Crystal record: Li18Sn5Si3 (P3m1)

Li18Sn5Si3 was built from Li9Ge4 (P63/mmc) by replacing 37.5% of the Ge by Si in an ordered pattern, then replacing Ge by Sn.

Method
We optimised the atoms and lattice with plane-wave PBE in GPAW, keeping the symmetry. For comparison we relaxed it with the machine-learned potential PET-OMat-S.

Computing times, on virtual CPUs of a shared server
Method | k-points | One run
PBE (GPAW) | 9×9×2 | 2.7 min on 8 CPUs
r2SCAN (VASP) | 9×9×2 | not given
PET-OMat-S | n/a | under 1 s on 1 CPU
One run is the wall time to compute the 26-atom cell from scratch, at fixed geometry with those k-points, plus any analysis of its bands, orbitals and charges, which differs between methods.

The density of states is a broadened average over interpolated bands, and can be 20% or more from the value at the Fermi level itself.

Structure
The crystal is trigonal (P3m1). Its primitive cell in POSCAR format:
Li18Sn5Si3
1.0
3.9838 2.3 0
-3.9838 2.3 0
0 0 24.9982
Li Si Sn
18 3 5
Direct
0.6667 0.3333 0.2553
0.3333 0.6667 0.7505
0.3333 0.6667 0.5186
0.6667 0.3333 0.4837
0.6667 0.3333 0.0167
0.3333 0.6667 0.9815
0.3333 0.6667 0.6292
0.6667 0.3333 0.3649
0.6667 0.3333 0.587
0.3333 0.6667 0.4051
0.3333 0.6667 0.0946
0.6667 0.3333 0.9138
0 0 0.8402
0 0 0.17
0 0 0.3132
0 0 0.6601
0.3333 0.6667 0.8715
0.6667 0.3333 0.133
0 0 0.5525
0 0 0.9483
0.3333 0.6667 0.3053
0 0 0.4448
0 0 0.056
0.6667 0.3333 0.6953
0.3333 0.6667 0.2031
0.6667 0.3333 0.8059

Stability
At 0 K, PET-OMat-S finds no imaginary vibration at the zone centre.

Properties
Method | Formation energy (eV/atom) | Volume per atom (Å³) | Bulk modulus (GPa) | Density of states within 0.4 eV of E_F (states/eV per atom)
PBE | −0.308 | 17.62 | n/a | 0.22
PET-OMat-S | −0.312 | 17.49 | 32 | n/a

It has no band gap in PBE, and the states at the Fermi level are mainly Sn p, Li p and Si p.